PtPdV6Ge4 (Pm)

PtPdV6Ge4 was derived from PtPdNi6Si4 (Pm; itself made from Ni2Si by substitution) by replacing Ni by V, then replacing Si by Ge.

Our DFT code relaxed the cell in r2SCAN, with our DFT code's soft PAW datasets, plane waves to 500 eV, Gaussian smearing of 0.1 eV. That geometry also served for the hybrid HSE06 (our DFT code). A copy was also relaxed with PBEsol (our DFT code) and the machine-learned potential PET-OMat-S.

Computing times, on virtual CPUs of a shared AMD EPYC server
Method | k-points | One run
r2SCAN (our DFT code) | 6×7×4 | 2.6 min on 1 CPU
r2SCAN (VASP) | 6×7×4 | not given
PBEsol (our DFT code) | 6×7×4 | 1.7 min on 1 CPU
MS-PBEl (VASP) | 6×7×4 | not given
SCAN (VASP) | 6×7×4 | not given
HISS (our DFT code) | 6×7×4 | 3.3 min on 6 CPUs
HSE06 (our DFT code) | 6×7×4 | 2.4 min on 6 CPUs
PET-OMat-S | n/a | under 1 s on 1 CPU
One run is the wall time to compute the 12-atom cell from scratch, at fixed geometry with those k-points, plus any analysis of its bands, orbitals and charges, which differs between methods.

HSE06 tends to make a metal's bands too wide and its moments too large, so a GGA is often nearer to measurement. The density of states is a broadened average over interpolated bands, and can be 20% or more from the value at the Fermi level itself.

The crystal is monoclinic, Pm (No. 6), with a = 5.287 Å, b = 4.130 Å, c = 7.755 Å, β = 94.4°. Its sites are Ge 1b (0.300, 1/2, 0.626), 1a (0.679, 0, 0.879), 1a (0.200, 0, 0.127), 1b (0.823, 1/2, 0.369); V 1a (0.148, 0, 0.798), 1b (0.851, 1/2, 0.710), 1b (0.397, 1/2, 0.957), 1b (0.910, 1/2, 0.028), 1a (0.703, 0, 0.206), 1a (0.069, 0, 0.447); Pd 1a (0.574, 0, 0.552); Pt 1b (0.347, 1/2, 0.302).

At 0 K, PET-OMat-S finds no imaginary vibration in a supercell of 48 atoms.

Property | r2SCAN | HSE06 | PBEsol | PET-OMat-S
Formation energy (eV/atom) | −0.294 | n/a | −0.322 | −0.275
Volume per atom (Å³) | 14.07 | n/a | 13.80 | 14.37
Bulk modulus (GPa) | n/a | n/a | n/a | 161
Density of states within 0.4 eV of E_F (states/eV per atom) | 0.67 | 0.44 | 0.77 | n/a

It has no band gap in r2SCAN, and the states at the Fermi level are mainly V d. It has none in HISS or HSE06 either.